Relaxed structures: Zr3AlC2

The amount of Sc in Zr3AlC2 was varied, by putting it in place of one Zr atom (3-fold site) in cells of 48 and 12 atoms. In each cell the atoms and the lattice relaxed.

Zr3AlC2 (P63/mmc), relaxed in LDA (GPAW):
{"group": "P6_3/mmc", "cell": {"a": 3.282, "c": 19.632}, "sites": [["Al", "2b", 0, 0, 0.25], ["C", "4f", "1/3", "2/3", 0.5708], ["Zr", "2a", 0, 0, 0], ["Zr", "4f", "1/3", "2/3", 0.1301]]}

Sc substituting for Zr (3-fold site) in Zr3AlC2 (P63/mmc), 4.17% Sc, relaxed in r2SCAN (our DFT code):
{"group": "P3m1", "cell": {"a": 6.669, "c": 19.952}, "sites": [["Al", "1b", "1/3", "2/3", 0.2504], ["Al", "1b", "1/3", "2/3", 0.75], ["Al", "3d", 0.3435, 0.1717, 0.7499], ["Al", "3d", 0.3613, 0.1806, 0.2505], ["C", "1a", 0, 0, 0.5716], ["C", "1a", 0, 0, 0.9288], ["C", "1c", "2/3", "1/3", 0.0703], ["C", "1c", "2/3", "1/3", 0.4303], ["C", "3d", 0.0004, 0.5002, 0.9289], ["C", "3d", 0.0005, 0.5003, 0.5711], ["C", "3d", 0.1662, 0.3323, 0.4292], ["C", "3d", 0.1678, 0.3355, 0.0704], ["Sc", "1a", 0, 0, 0.1316], ["Zr", "1a", 0, 0, 0.3689], ["Zr", "1b", "1/3", "2/3", 0.5003], ["Zr", "1b", "1/3", "2/3", 0.9993], ["Zr", "1c", "2/3", "1/3", 0.6301], ["Zr", "1c", "2/3", "1/3", 0.8698], ["Zr", "3d", 0.001, 0.5005, 0.1295], ["Zr", "3d", 0.1666, 0.3331, 0.8688], ["Zr", "3d", 0.1668, 0.3337, 0.6309], ["Zr", "3d", 0.3315, 0.1658, 0.0001], ["Zr", "3d", 0.3329, 0.1664, 0.5002], ["Zr", "3d", 0.5004, 0.0009, 0.3701]]}

Sc substituting for Zr (3-fold site) in Zr3AlC2 (P63/mmc), 4.17% Sc, relaxed in PBEsol (our DFT code):
{"group": "P3m1", "cell": {"a": 6.611, "c": 19.822}, "sites": [["Al", "1b", "1/3", "2/3", 0.2502], ["Al", "1b", "1/3", "2/3", 0.75], ["Al", "3d", 0.3376, 0.1688, 0.75], ["Al", "3d", 0.35, 0.175, 0.2505], ["C", "1a", 0, 0, 0.5711], ["C", "1a", 0, 0, 0.9292], ["C", "1c", "2/3", "1/3", 0.0703], ["C", "1c", "2/3", "1/3", 0.4302], ["C", "3d", 0.0001, 0.5001, 0.929], ["C", "3d", 0.0002, 0.5001, 0.5709], ["C", "3d", 0.1664, 0.3328, 0.4296], ["C", "3d", 0.1677, 0.3355, 0.0702], ["Sc", "1a", 0, 0, 0.1305], ["Zr", "1a", 0, 0, 0.3697], ["Zr", "1b", "1/3", "2/3", 0.5003], ["Zr", "1b", "1/3", "2/3", 0.9993], ["Zr", "1c", "2/3", "1/3", 0.6302], ["Zr", "1c", "2/3", "1/3", 0.8697], ["Zr", "3d", 0.0011, 0.5006, 0.1292], ["Zr", "3d", 0.1665, 0.333, 0.8693], ["Zr", "3d", 0.1668, 0.3335, 0.6304], ["Zr", "3d", 0.3319, 0.1659, 0], ["Zr", "3d", 0.3331, 0.1666, 0.5003], ["Zr", "3d", 0.5002, 0.0004, 0.3704]]}

Sc substituting for Zr (3-fold site) in Zr3AlC2 (P63/mmc), 4.17% Sc, relaxed in HSE06 (our DFT code):
{"group": "P3m1", "cell": {"a": 6.642, "c": 19.9}, "sites": [["Al", "1b", "1/3", "2/3", 0.2504], ["Al", "1b", "1/3", "2/3", 0.75], ["Al", "3d", 0.3387, 0.1693, 0.7499], ["Al", "3d", 0.3541, 0.1771, 0.2505], ["C", "1a", 0, 0, 0.5713], ["C", "1a", 0, 0, 0.9291], ["C", "1c", "2/3", "1/3", 0.0704], ["C", "1c", "2/3", "1/3", 0.4302], ["C", "3d", 0.0002, 0.5001, 0.9289], ["C", "3d", 0.0003, 0.5001, 0.5711], ["C", "3d", 0.1664, 0.3327, 0.4295], ["C", "3d", 0.1679, 0.3359, 0.0702], ["Sc", "1a", 0, 0, 0.1308], ["Zr", "1a", 0, 0, 0.3699], ["Zr", "1b", "1/3", "2/3", 0.5002], ["Zr", "1b", "1/3", "2/3", 0.9993], ["Zr", "1c", "2/3", "1/3", 0.63], ["Zr", "1c", "2/3", "1/3", 0.8698], ["Zr", "3d", 0.0012, 0.5006, 0.129], ["Zr", "3d", 0.1665, 0.333, 0.8693], ["Zr", "3d", 0.1668, 0.3336, 0.6303], ["Zr", "3d", 0.3318, 0.1659, 0.9999], ["Zr", "3d", 0.3331, 0.1665, 0.5002], ["Zr", "3d", 0.5004, 0.0008, 0.3706]]}

Sc substituting for Zr (3-fold site) in Zr3AlC2 (P63/mmc), 16.7% Sc, relaxed in r2SCAN (our DFT code):
12
Lattice="3.3283 0 0 -1.6642 2.8824 0 0 0 20.0686" pbc="T T T"
Zr 0 0 0.015
C 1.664 0.961 1.356
Sc 0 1.922 2.571
Al 0 0 5.046
Zr 0 1.922 7.453
C 1.664 0.961 8.646
Zr 0 0 10.056
C 0 1.922 11.475
Zr 1.664 0.961 12.662
Al 0 0 15.046
Zr 1.664 0.961 17.434
C 0 1.922 18.617

Sc substituting for Zr (3-fold site) in Zr3AlC2 (P63/mmc), 16.7% Sc, relaxed in PBEsol (our DFT code):
12
Lattice="3.2994 0 0 -1.6497 2.8574 0 0 0 19.9326" pbc="T T T"
Zr 0 0 0.007
C 1.65 0.952 1.353
Sc 0 1.905 2.544
Al 0 0 5.018
Zr 0 1.905 7.407
C 1.65 0.952 8.59
Zr 0 0 9.986
C 0 1.905 11.39
Zr 1.65 0.952 12.568
Al 0 0 14.944
Zr 1.65 0.952 17.32
C 0 1.905 18.5

Sc substituting for Zr (3-fold site) in Zr3AlC2 (P63/mmc), 16.7% Sc, relaxed in LDA (GPAW):
12
Lattice="3.2731 0 0 -1.6366 2.8346 0 0 0 19.7602" pbc="T T T"
Zr 0 0 0.01
C 1.637 0.945 1.347
Sc 0 1.89 2.525
Al 0 0 4.973
Zr 0 1.89 7.338
C 1.637 0.945 8.511
Zr 0 0 9.898
C 0 1.89 11.292
Zr 1.637 0.945 12.46
Al 0 0 14.816
Zr 1.637 0.945 17.172
C 0 1.89 18.341

Sc substituting for Zr (3-fold site) in Zr3AlC2 (P63/mmc), 16.7% Sc, relaxed in HSE06 (our DFT code):
12
Lattice="3.3166 0 0 -1.6583 2.8723 0 0 0 20.0263" pbc="T T T"
Zr 0 0 0.011
C 1.658 0.957 1.345
Sc 0 1.915 2.559
Al 0 0 5.035
Zr 0 1.915 7.457
C 1.658 0.957 8.633
Zr 0 0 10.041
C 0 1.915 11.45
Zr 1.658 0.957 12.628
Al 0 0 15.01
Zr 1.658 0.957 17.402
C 0 1.915 18.574
